Orthorhombic Na2Li4PSb from first principles

Na2Li4PSb was built from Cs2Li4AsSb (Pmm2) by replacing As by P, then replacing Cs by Na.

Method
HSE06: hybrid DFT (our DFT code), gave the structure
G0W0@r2SCAN: many-body GW (VASP), at the HSE06 geometry
r2SCAN: meta-GGA DFT (our DFT code), relaxed for itself

Computing times, on virtual CPUs of a shared AMD EPYC server
Method | k-points | One run
HSE06 (our DFT code) | 6×4×4 | 79 s on 2 CPUs
r2SCAN (our DFT code) | 6×4×4 | 46 s on 1 CPU
mBJ (VASP) | 6×4×4 | not given
HISS+SOC (our DFT code) | 4×3×3 | 4 min on 2 CPUs
G0W0@r2SCAN (VASP) | 4×3×3 | not given
QSGW (VASP) | 2×2×2 | not given
One run is the wall time to compute the 8-atom cell from scratch, at fixed geometry with those k-points, plus any analysis of its bands, orbitals and charges, which differs between methods. Semilocal runs correct the energies, forces and stresses of HISS+SOC (our DFT code) for a coarse k-mesh, and a single run's time leaves them out.

The G0W0@r2SCAN gap is rough, as its basis and k-mesh aren't fully converged. Spin-orbit coupling is left out of the properties listed below, though the crystal holds Sb. The formation energy's elemental references include orthorhombic P.

Properties
Method | Band gap (eV) | Formation energy (eV/atom) | Volume per atom (Å³) | Harmonic-mean electron mass (m_e)
HSE06 | 1.10 | −0.609 | 20.45 | n/a
G0W0@r2SCAN | 1.56 | n/a | n/a | n/a
r2SCAN | 0.95 | −0.644 | 20.61 | 0.497

In HSE06 the gap is nearly direct. QSGW tends to overestimate gaps. The self-consistent QSGW in the program VASP gives a band gap of 1.80 eV. mBJ in the program VASP disagrees on the harmonic-mean electron mass, giving 1.020 m_e. PBEsol in the program VASP disagrees on the harmonic-mean electron mass, giving 0.287 m_e.

Stability
At 0 K, HSE06 finds no imaginary vibration at the zone centre.

Structure
The crystal is orthorhombic (Pmm2). Its primitive cell in JSON:
{"lattice_angstrom": [[4.4881, 0.0, 0.0], [0.0, 5.8276, 0.0], [0.0, 0.0, 6.2564]], "species": ["Li", "Li", "Li", "Li", "P", "Sb", "Na", "Na"], "fractional": [[0.0, 0.2112, 0.4652], [0.0, 0.7888, 0.4652], [0.5, 0.2635, 0.693], [0.5, 0.7365, 0.693], [0.5, 0.0, 0.3804], [0.0, 0.5, 0.819], [0.0, 0.0, 0.0336], [0.5, 0.5, 0.1795]]}